Relaxed structures: CaMgS2

Films of CaMgS2 with (10-10) faces were cut to different thicknesses. Each has the bulk's composition, and bare surfaces. Indices refer to the conventional cell of the ordered crystal (R-3m). On the cubic axes of the simpler crystal in which Mg and Ca aren't told apart, (10-10) is of the type {211}. The in-plane lattice was held at the bulk's, and all atoms relaxed.

The (10-10) surface of CaMgS2 (R-3m), 4.5 Å film, relaxed in PBE (GPAW):
16
Lattice="3.872 0 0 0 18.9441 0 0 0 16.3522" pbc="T T F"
S 0 6.968 6.667
Ca 1.936 15.084 6.814
S 1.936 12.168 6.867
S 0 16.961 6.851
Mg 1.936 5.456 7.127
S 1.936 2.952 7.24
Ca 1.936 9.366 7.243
Mg 1.936 0.437 7.939
Mg 0 12.193 8.414
Ca 0 3.264 9.109
S 0 9.677 9.112
Mg 0 7.174 9.225
S 0 0.461 9.485
S 1.936 14.612 9.501
Ca 0 16.49 9.538
S 1.936 5.661 9.685

The (10-10) surface of CaMgS2 (R-3m), 5.6 Å film, relaxed in PBE (GPAW):
20
Lattice="3.872 0 0 0 18.9441 0 0 0 17.4696" pbc="T T F"
S 1.936 0.158 6.063
Ca 0 2.045 6.151
S 1.936 4.131 6.578
Ca 1.936 16.506 6.677
S 1.936 13.9 7.551
Mg 1.936 6.31 7.67
S 0 7.82 7.663
Mg 0 4.186 8.536
S 0 17.171 8.47
Mg 1.936 0 8.735
Ca 1.936 9.472 8.735
Mg 0 14.758 8.934
S 0 1.773 8.999
S 0 11.125 9.806
Mg 1.936 12.634 9.8
S 1.936 5.044 9.919
Ca 1.936 2.438 10.793
S 1.936 14.813 10.891
Ca 0 16.899 11.318
S 1.936 18.786 11.407

The (10-10) surface of CaMgS2 (R-3m), 6.7 Å film, relaxed in PBE (GPAW):
24
Lattice="3.872 0 0 0 18.9441 0 0 0 18.5869" pbc="T T F"
S 0 7.833 5.837
Mg 1.936 6.673 6.605
S 1.936 14.253 6.578
Ca 1.936 9.824 7.095
S 1.936 0.585 7.151
Ca 0 2.373 7.561
Ca 1.936 16.569 7.787
Mg 0 13.473 7.885
S 1.936 4.521 7.968
S 0 11.079 8.484
Mg 0 6.055 9.041
S 1.936 7.789 9.02
Mg 1.936 0.26 9.546
S 0 17.47 9.567
S 1.936 14.18 10.103
S 0 1.793 10.619
Mg 1.936 11.786 10.702
Ca 0 8.689 10.799
Ca 1.936 3.942 11.026
S 0 5.73 11.436
Ca 0 15.435 11.492
S 0 11.006 12.008
Mg 0 18.586 11.982
S 1.936 17.426 12.75
